Relaxed structures: Ti4AgAl5

Films of Ti4AgAl5 with (110) faces were cut to different thicknesses. Each has the bulk's composition, and bare surfaces. The in-plane lattice was held at the bulk's, and all atoms relaxed.

Ti4AgAl5 (P4/mmm), relaxed in r2SCAN+D3(BJ):
{"group": "P4/mmm", "cell": {"a": 2.819, "c": 19.851}, "sites": [["Ag", "1a", 0, 0, 0], ["Al", "1d", 0.5, 0.5, 0.5], ["Al", "2h", 0.5, 0.5, 0.1003], ["Al", "2h", 0.5, 0.5, 0.2989], ["Ti", "2g", 0, 0, 0.1978], ["Ti", "2g", 0, 0, 0.3991]]}

The (110) surface of Ti4AgAl5 (P4/mmm), 4.0 Å film, relaxed in r2SCAN:
20
Lattice="19.9882 0 0 0 4.0122 0 0 0 14.9962" pbc="T T F"
Ag 0 2.006 6.088
Al 1.644 0 6.554
Al 5.761 0 6.598
Al 9.994 0 6.649
Al 14.227 0 6.598
Al 18.344 0 6.554
Ti 3.67 2.006 6.578
Ti 7.846 2.006 6.592
Ti 12.143 2.006 6.592
Ti 16.318 2.006 6.578
Al 9.994 2.006 8.347
Ti 3.67 0 8.418
Ti 7.846 0 8.404
Ti 12.143 0 8.404
Ti 16.318 0 8.418
Al 1.644 2.006 8.442
Al 5.761 2.006 8.398
Al 14.227 2.006 8.398
Al 18.344 2.006 8.442
Ag 0 0 8.909

The (110) surface of Ti4AgAl5 (P4/mmm), 4.0 Å film, relaxed in PBEsol:
20
Lattice="19.8408 0 0 0 3.9923 0 0 0 14.9962" pbc="T T F"
Ag 0 1.996 6.099
Al 1.636 0 6.54
Al 18.205 0 6.54
Al 5.722 0 6.591
Al 9.92 0 6.632
Al 14.119 0 6.591
Ti 3.646 1.996 6.588
Ti 7.797 1.996 6.599
Ti 12.043 1.996 6.599
Ti 16.195 1.996 6.588
Ti 3.646 0 8.408
Ti 7.797 0 8.397
Ti 12.043 0 8.397
Ti 16.195 0 8.408
Al 5.722 1.996 8.405
Al 9.92 1.996 8.364
Al 14.119 1.996 8.405
Al 1.636 1.996 8.456
Al 18.205 1.996 8.456
Ag 0 0 8.897

The (110) surface of Ti4AgAl5 (P4/mmm), 4.0 Å film, relaxed in r2SCAN+D3(BJ):
20
Lattice="19.8521 0 0 0 3.9874 0 0 0 14.9962" pbc="T T F"
Ag 0 1.994 6.076
Al 1.637 0 6.552
Al 5.728 0 6.588
Al 9.926 0 6.633
Al 14.124 0 6.588
Al 18.215 0 6.552
Ti 3.653 1.994 6.571
Ti 7.799 1.994 6.582
Ti 12.053 1.994 6.582
Ti 16.199 1.994 6.571
Ti 3.653 0 8.425
Ti 7.799 0 8.414
Ti 12.053 0 8.414
Ti 16.199 0 8.425
Al 1.637 1.994 8.444
Al 5.728 1.994 8.408
Al 9.926 1.994 8.363
Al 14.124 1.994 8.408
Al 18.215 1.994 8.444
Ag 0 0 8.92

The (110) surface of Ti4AgAl5 (P4/mmm), 6.0 Å film, relaxed in r2SCAN:
30
Lattice="19.9882 0 0 0 4.0122 0 0 0 16.9923" pbc="T T F"
Ag 0 2.006 6.344
Al 1.863 0 6.447
Al 18.125 0 6.447
Al 9.994 0 6.534
Ti 3.859 2.006 6.541
Ti 16.129 2.006 6.541
Al 5.899 0 6.58
Al 14.089 0 6.58
Ti 7.936 2.006 6.574
Ti 12.052 2.006 6.574
Ag 0 0 8.496
Ti 3.782 0 8.496
Ti 7.987 0 8.496
Ti 12.001 0 8.496
Ti 16.206 0 8.496
Al 1.871 2.006 8.496
Al 5.893 2.006 8.496
Al 9.994 2.006 8.496
Al 14.095 2.006 8.496
Al 18.117 2.006 8.496
Al 5.899 0 10.412
Al 14.089 0 10.412
Ti 7.936 2.006 10.419
Ti 12.052 2.006 10.419
Al 1.863 0 10.545
Al 9.994 0 10.459
Al 18.125 0 10.545
Ti 3.859 2.006 10.451
Ti 16.129 2.006 10.451
Ag 0 2.006 10.648

The (110) surface of Ti4AgAl5 (P4/mmm), 6.0 Å film, relaxed in PBEsol:
30
Lattice="19.8408 0 0 0 3.9923 0 0 0 16.9923" pbc="T T F"
Ag 0 1.996 6.336
Al 1.831 0 6.43
Al 18.01 0 6.43
Al 9.92 0 6.522
Al 5.85 0 6.599
Al 13.991 0 6.599
Ti 3.831 1.996 6.583
Ti 7.863 1.996 6.602
Ti 11.978 1.996 6.602
Ti 16.01 1.996 6.583
Ag 0 0 8.496
Ti 3.705 0 8.496
Ti 7.972 0 8.496
Ti 11.869 0 8.496
Ti 16.135 0 8.496
Al 1.824 1.996 8.496
Al 5.847 1.996 8.496
Al 9.92 1.996 8.496
Al 13.994 1.996 8.496
Al 18.017 1.996 8.496
Al 5.85 0 10.393
Al 13.991 0 10.393
Ti 3.831 1.996 10.409
Ti 7.863 1.996 10.391
Ti 11.978 1.996 10.391
Ti 16.01 1.996 10.409
Al 9.92 0 10.471
Al 1.831 0 10.562
Al 18.01 0 10.562
Ag 0 1.996 10.656

The (110) surface of Ti4AgAl5 (P4/mmm), 6.0 Å film, relaxed in r2SCAN+D3(BJ):
30
Lattice="19.8521 0 0 0 3.9874 0 0 0 16.9923" pbc="T T F"
Ag 0 1.994 6.335
Al 1.848 0 6.439
Al 18.004 0 6.439
Al 9.926 0 6.536
Ti 3.828 1.994 6.526
Ti 16.024 1.994 6.526
Al 5.853 0 6.564
Al 13.999 0 6.564
Ti 7.88 1.994 6.566
Ti 11.972 1.994 6.566
Ag 0 0 8.496
Ti 3.761 0 8.496
Ti 7.909 0 8.496
Ti 11.943 0 8.496
Ti 16.091 0 8.496
Al 1.855 1.994 8.496
Al 5.845 1.994 8.496
Al 9.926 1.994 8.496
Al 14.007 1.994 8.496
Al 17.997 1.994 8.496
Al 5.853 0 10.428
Al 13.999 0 10.428
Ti 7.88 1.994 10.426
Ti 11.972 1.994 10.426
Al 9.926 0 10.456
Ti 3.828 1.994 10.466
Ti 16.024 1.994 10.466
Al 1.848 0 10.553
Al 18.004 0 10.553
Ag 0 1.994 10.657

The (110) surface of Ti4AgAl5 (P4/mmm), 8.0 Å film, relaxed in r2SCAN:
40
Lattice="19.9882 0 0 0 4.0122 0 0 0 18.9885" pbc="T T F"
Ag 0 2.006 6.322
Al 1.881 0 6.425
Al 18.107 0 6.425
Ti 3.878 2.006 6.536
Ti 16.11 2.006 6.536
Al 5.913 0 6.567
Al 9.994 0 6.586
Al 14.075 0 6.567
Ti 7.937 2.006 6.614
Ti 12.051 2.006 6.614
Al 1.885 2.006 8.424
Al 18.103 2.006 8.424
Ag 0 0 8.481
Ti 3.815 0 8.484
Ti 7.938 0 8.53
Ti 12.05 0 8.53
Ti 16.173 0 8.484
Al 5.884 2.006 8.481
Al 9.994 2.006 8.478
Al 14.104 2.006 8.481
Al 5.884 0 10.508
Al 9.994 0 10.51
Al 14.104 0 10.508
Ag 0 2.006 10.507
Ti 3.815 2.006 10.504
Ti 7.938 2.006 10.458
Ti 12.05 2.006 10.458
Ti 16.173 2.006 10.504
Al 1.885 0 10.564
Al 18.103 0 10.564
Ti 7.937 0 12.375
Ti 12.051 0 12.375
Al 5.913 2.006 12.421
Al 9.994 2.006 12.403
Al 14.075 2.006 12.421
Ti 3.878 0 12.452
Ti 16.11 0 12.452
Al 1.881 2.006 12.563
Al 18.107 2.006 12.563
Ag 0 0 12.666

The (110) surface of Ti4AgAl5 (P4/mmm), 8.0 Å film, relaxed in PBEsol:
40
Lattice="19.8408 0 0 0 3.9923 0 0 0 18.9885" pbc="T T F"
Ag 0 1.996 6.338
Al 1.86 0 6.417
Al 17.98 0 6.417
Al 5.868 0 6.576
Al 9.92 0 6.587
Al 13.973 0 6.576
Ti 3.85 1.996 6.568
Ti 7.878 1.996 6.642
Ti 11.962 1.996 6.642
Ti 15.991 1.996 6.568
Al 1.86 1.996 8.429
Al 17.981 1.996 8.429
Ag 0 0 8.482
Ti 3.777 0 8.491
Ti 7.884 0 8.539
Ti 11.957 0 8.539
Ti 16.064 0 8.491
Al 5.837 1.996 8.491
Al 9.92 1.996 8.486
Al 14.004 1.996 8.491
Ti 7.884 1.996 10.45
Ti 11.957 1.996 10.45
Al 5.837 0 10.497
Al 9.92 0 10.503
Al 14.004 0 10.497
Ag 0 1.996 10.506
Ti 3.777 1.996 10.498
Ti 16.064 1.996 10.498
Al 1.86 0 10.559
Al 17.981 0 10.559
Ti 7.878 0 12.347
Ti 11.962 0 12.347
Ti 3.85 0 12.421
Ti 15.991 0 12.421
Al 5.868 1.996 12.412
Al 9.92 1.996 12.402
Al 13.973 1.996 12.412
Al 1.86 1.996 12.571
Al 17.98 1.996 12.571
Ag 0 0 12.651

The (110) surface of Ti4AgAl5 (P4/mmm), 8.0 Å film, relaxed in r2SCAN+D3(BJ):
40
Lattice="19.8521 0 0 0 3.9874 0 0 0 18.9885" pbc="T T F"
Ag 0 1.994 6.315
Al 1.863 0 6.421
Al 17.989 0 6.421
Ti 3.85 1.994 6.528
Ti 16.003 1.994 6.528
Al 5.871 0 6.559
Al 9.926 0 6.583
Al 13.981 0 6.559
Ti 7.883 1.994 6.608
Ti 11.969 1.994 6.608
Al 1.869 1.994 8.425
Al 17.983 1.994 8.425
Ag 0 0 8.483
Ti 3.788 0 8.483
Ti 7.879 0 8.53
Ti 11.974 0 8.53
Ti 16.064 0 8.483
Al 5.84 1.994 8.48
Al 9.926 1.994 8.481
Al 14.012 1.994 8.48
Al 5.84 0 10.508
Al 9.926 0 10.507
Al 14.012 0 10.508
Ag 0 1.994 10.505
Ti 3.788 1.994 10.505
Ti 7.879 1.994 10.458
Ti 11.974 1.994 10.458
Ti 16.064 1.994 10.505
Al 1.869 0 10.563
Al 17.983 0 10.563
Ti 7.883 0 12.38
Ti 11.969 0 12.38
Al 5.871 1.994 12.43
Al 9.926 1.994 12.406
Al 13.981 1.994 12.43
Ti 3.85 0 12.46
Ti 16.003 0 12.46
Al 1.863 1.994 12.567
Al 17.989 1.994 12.567
Ag 0 0 12.673
